Relaxed structures: CaPb3

In CaPb3, every Ca atom was replaced by Sr, Ba or Eu. Each began in the structure of CaPb3, and the atoms and the lattice relaxed within its symmetry.

CaPb3 (Pm-3m), relaxed in AM05 (SIESTA):
{"group": "Pm-3m", "cell": {"a": 4.908}, "sites": [["Ca", "1a", 0, 0, 0], ["Pb", "3c", 0, 0.5, 0.5]]}

SrPb3 (Pm-3m), unstable to distortion according to a learned potential, relaxed in PBEsol (VASP):
{"group": "Pm-3m", "cell": {"a": 4.941}, "sites": [["Pb", "3c", 0, 0.5, 0.5], ["Sr", "1a", 0, 0, 0]]}

BaPb3 (Pm-3m), unstable to distortion according to a learned potential, relaxed in PBEsol (VASP):
{"group": "Pm-3m", "cell": {"a": 5.022}, "sites": [["Ba", "1a", 0, 0, 0], ["Pb", "3c", 0, 0.5, 0.5]]}

BaPb3 (Pm-3m), unstable to distortion according to a learned potential, relaxed in LDA (Quantum ESPRESSO):
{"group": "Pm-3m", "cell": {"a": 4.966}, "sites": [["Ba", "1a", 0, 0, 0], ["Pb", "3c", 0, 0.5, 0.5]]}

BaPb3 (Pm-3m), unstable to distortion according to a learned potential, relaxed in AM05 (SIESTA):
{"group": "Pm-3m", "cell": {"a": 5.078}, "sites": [["Ba", "1a", 0, 0, 0], ["Pb", "3c", 0, 0.5, 0.5]]}

EuPb3 (Pm-3m), spin-polarized, not the ground state, relaxed in PBEsol (VASP):
{"group": "Pm-3m", "cell": {"a": 4.85}, "sites": [["Eu", "1a", 0, 0, 0], ["Pb", "3c", 0, 0.5, 0.5]]}

BaPb3 (Pm-3m), held on the lattice of CaPb3, relaxed in PBEsol (VASP):
{"group": "Pm-3m", "cell": {"a": 4.864}, "sites": [["Ba", "1a", 0, 0, 0], ["Pb", "3c", 0, 0.5, 0.5]]}
